Orthorhombic Ge2S3Se from first principles

This crystal was modelled from Sn2S3Se (Imm2; itself made from SnS2 by substitution) by replacing Sn by Ge.

We optimised the atoms and lattice with plane-wave PBEsol in GPAW, keeping the symmetry. For comparison we relaxed it with the machine-learned potential MACE-MPA-0.

Computing times, on virtual CPUs of a shared server
Method | k-points | One run
PBEsol (GPAW) | 6×6×6 | 5.4 min on 2 CPUs
MACE-MPA-0 | n/a | under 1 s on 1 CPU
One run is the wall time to compute the 12-atom cell from scratch, at fixed geometry with those k-points, plus any analysis of its bands, orbitals and charges, which differs between methods.

The density of states is a broadened average over interpolated bands, and can be 20% or more from the value at the Fermi level itself. The formation energy's elemental references include the S8 molecule.

Property | Method and value
Formation energy (eV/atom) | PBEsol gives −0.245, MACE-MPA-0 gives −0.169
Volume per atom (Å³) | PBEsol gives 19.85, MACE-MPA-0 gives 20.68
Bulk modulus (GPa) | MACE-MPA-0 gives 57
Density of states within 0.4 eV of E_F (states/eV per atom) | PBEsol gives 0.20

It has no band gap in PBEsol, and the states at the Fermi level are mainly S p and Se p.

At 0 K, MACE-MPA-0 finds no imaginary vibration at the zone centre.

data_Ge2S3Se
_symmetry_space_group_name_H-M 'Imm2'
_symmetry_Int_Tables_number 44
_cell_length_a 6.841
_cell_length_b 7.056
_cell_length_c 9.87
_cell_angle_alpha 90
_cell_angle_beta 90
_cell_angle_gamma 90
loop_
_atom_site_label
_atom_site_fract_x
_atom_site_fract_y
_atom_site_fract_z
S1 0 0.2585 0.6189
S2 0.2528 0 0.8761
S3 0 0.2404 0.1273
Se1 0.264 0 0.3799
Ge1 0 0.2574 0.375
Ge2 0.2516 0 0.1228